ScInGaAlS6 (Cm)

This crystal was modelled from In2GaAlO6 (Cm; itself made from Ga2O3 by substitution) by replacing O by S, then replacing 50% of the In by Sc in an ordered pattern.

We optimised the atoms and lattice with plane-wave PBEsol in VASP, keeping the symmetry. We then ran G0W0@PBE (VASP) on the result. For comparison we relaxed it with the machine-learned potential PET-MAD-S 1.6.

Computing times, on virtual CPUs of a shared server
Method | k-points | One run
PBEsol (VASP) | 7×3×7 | not given
SCAN (GPAW) | 7×3×7 | 21 min on 8 CPUs
G0W0@PBE (VASP) | 3×1×3 | not given
PET-MAD-S 1.6 | n/a | under 1 s on 1 CPU
One run is the wall time to compute the 10-atom cell from scratch, at fixed geometry with those k-points, plus any analysis of its bands, orbitals and charges, which differs between methods.

The G0W0@PBE k-mesh misses a band edge, which was reached by a step of 0.13 eV along the PBEsol bands. The formation energy's elemental references include the S8 molecule.

Band gap (eV): PBEsol gives 1.37, G0W0@PBE gives 2.75
Formation energy (eV/atom): PBEsol gives −1.021, PET-MAD-S 1.6 gives −1.216
Volume per atom (Å³): PBEsol gives 21.26, PET-MAD-S 1.6 gives 22.37
Bulk modulus (GPa): PET-MAD-S 1.6 gives 35
Harmonic-mean electron mass (m_e): PBEsol gives 0.617
Harmonic-mean hole mass (m_e): PBEsol gives 0.58

In PBEsol the gap is direct; the valence edge is mainly S p; the conduction edge is mainly Sc d.

At 0 K, PET-MAD-S 1.6 finds no imaginary vibration in a supercell of 80 atoms.

The crystal is monoclinic, Cm (No. 8), with a = 13.073 Å, b = 3.621 Å, c = 9.825 Å, β = 113.9°. Its sites are S 2a (0.5312, 0, 0.172), 2a (0.5141, 0, 0.807), 2a (0.1079, 0, 0.545), 2a (0.8213, 0, 0.501), 2a (0.7967, 0, 0.829), 2a (0.2441, 0, 0.117); Al 2a (0.3249, 0, 0.660); Ga 2a (0.6318, 0, 0.416); Sc 2a (0.1489, 0, 0.837); In 2a (0.8791, 0, 0.118).